Relaxed structures: HfThSi2O8

One point defect at a time was put into HfThSi2O8: Si vacancy (site 1 of 2); O interstitial. The perfect cell has 36 atoms. Its lattice was held, and the atoms relaxed.

A neutral Si vacancy (site 1 of 2) in HfThSi2O8 (I-4m2), 36-atom cell, relaxed in r2SCAN:
{"group": "C2", "cell": {"a": 9.743, "b": 9.743, "c": 10.401, "beta": 117.93}, "sites": [["Hf", "2b", 0, 0.8316, 0.5], ["Hf", "4c", 0.1823, 0.3346, 0.8465], ["O", "4c", 0.0131, 0.2709, 0.6381], ["O", "4c", 0.0144, 0.92, 0.7037], ["O", "4c", 0.016, 0.4867, 0.2199], ["O", "4c", 0.0485, 0.1787, 0.8974], ["O", "4c", 0.1173, 0.3755, 0.6347], ["O", "4c", 0.1284, 0.75, 0.9453], ["O", "4c", 0.1295, 0.6762, 0.4446], ["O", "4c", 0.1451, 0.994, 0.1222], ["O", "4c", 0.1847, 0.9906, 0.5557], ["O", "4c", 0.1914, 0.7474, 0.7098], ["O", "4c", 0.1992, 0.4232, 0.0521], ["O", "4c", 0.2002, 0.6719, 0.2183], ["Si", "2a", 0, 0.0832, 0], ["Si", "4c", 0.1593, 0.8338, 0.8275], ["Si", "4c", 0.1626, 0.5807, 0.3302], ["Th", "2a", 0, 0.5776, 0], ["Th", "4c", 0.1429, 0.109, 0.3361]]}

A neutral Si vacancy (site 1 of 2) in HfThSi2O8 (I-4m2), 36-atom cell, relaxed in PBEsol:
{"group": "C2", "cell": {"a": 9.726, "b": 9.726, "c": 10.379, "beta": 117.94}, "sites": [["Hf", "2b", 0, 0.8321, 0.5], ["Hf", "4c", 0.1821, 0.334, 0.8469], ["O", "4c", 0.0116, 0.2703, 0.6374], ["O", "4c", 0.0136, 0.9209, 0.7026], ["O", "4c", 0.0155, 0.486, 0.2189], ["O", "4c", 0.0493, 0.1787, 0.8973], ["O", "4c", 0.1152, 0.3739, 0.6343], ["O", "4c", 0.1279, 0.7499, 0.9461], ["O", "4c", 0.1298, 0.6767, 0.4455], ["O", "4c", 0.1459, 0.9935, 0.1245], ["O", "4c", 0.1836, 0.9906, 0.5544], ["O", "4c", 0.1915, 0.7474, 0.7089], ["O", "4c", 0.1988, 0.4241, 0.0508], ["O", "4c", 0.2005, 0.6721, 0.2173], ["Si", "2a", 0, 0.0823, 0], ["Si", "4c", 0.159, 0.8342, 0.8274], ["Si", "4c", 0.1628, 0.5807, 0.3303], ["Th", "2a", 0, 0.5776, 0], ["Th", "4c", 0.1416, 0.1106, 0.3359]]}

A neutral O interstitial in HfThSi2O8 (I-4m2), 36-atom cell, relaxed in r2SCAN:
37
Lattice="0 -6.8894 0 6.8894 0 0 -3.4447 -3.4447 9.1899" pbc="T T T"
Hf 3.401 -3.513 0.068
O 1.282 -3.449 0.506
O 5.566 -3.379 0.535
O 1.122 -6.887 1.104
O 5.65 -6.847 1.067
Th 3.377 -6.949 1.527
Si -0.021 -3.408 1.514
O 3.456 -4.662 1.96
O 3.36 -2.308 1.957
O -0.016 -4.71 2.496
O 0.006 -2.109 2.511
Hf -0.081 -6.844 2.994
Si 3.43 -3.477 3.077
O 4.673 -6.965 3.524
O 2.079 -6.827 3.609
O 2.257 -3.516 4.198
O 4.622 -3.383 4.164
Si 3.409 -6.876 4.574
Th -0.009 -3.388 4.577
O -0.315 -5.65 4.831
O -0.063 -8.016 4.945
O 3.412 -8.179 5.581
O 3.569 -5.567 5.553
Si -0.146 -6.781 5.969
Hf 3.447 -3.454 6.117
O 1.304 -6.329 6.647
O -1.316 -3.483 6.64
O 1.274 -3.462 6.655
O -1.152 -6.837 7.225
O 1.16 -7.548 7.501
Th 3.458 -6.885 7.636
Si -0.027 -3.505 7.66
O 3.472 -9.151 8.044
O 3.41 -4.625 8.06
O -0.12 -9.124 8.705
O 0.001 -4.82 8.653
Si 3.405 -10.322 9.161

A neutral O interstitial in HfThSi2O8 (I-4m2), 36-atom cell, relaxed in PBEsol:
37
Lattice="0 -6.8774 0 6.8774 0 0 -3.4387 -3.4387 9.1694" pbc="T T T"
Hf 3.388 -3.503 0.064
O 1.277 -3.448 0.496
O 5.546 -3.374 0.517
O 1.128 -6.875 1.112
O 5.636 -6.842 1.075
Th 3.374 -6.933 1.524
Si -0.029 -3.405 1.509
O 3.448 -4.657 1.946
O 3.348 -2.296 1.942
O -0.025 -4.709 2.5
O 0 -2.105 2.516
Hf -0.079 -6.838 2.994
Si 3.421 -3.469 3.07
O 4.671 -6.958 3.508
O 2.073 -6.814 3.59
O 2.245 -3.513 4.198
O 4.616 -3.371 4.164
Si 3.405 -6.864 4.565
Th -0.012 -3.392 4.566
O -0.315 -5.644 4.819
O -0.051 -8.013 4.93
O 3.57 -5.552 5.548
O 3.405 -8.17 5.578
Si -0.134 -6.779 5.97
Hf 3.441 -3.449 6.103
O 1.322 -6.291 6.641
O -1.315 -3.472 6.616
O 1.28 -3.457 6.629
O -1.159 -6.815 7.225
O 1.143 -7.535 7.466
Th 3.447 -6.876 7.616
Si -0.023 -3.495 7.641
O 3.464 -9.133 8.017
O 3.41 -4.624 8.031
O 0.002 -4.809 8.646
O -0.109 -9.094 8.688
Si 3.401 -3.43 9.142
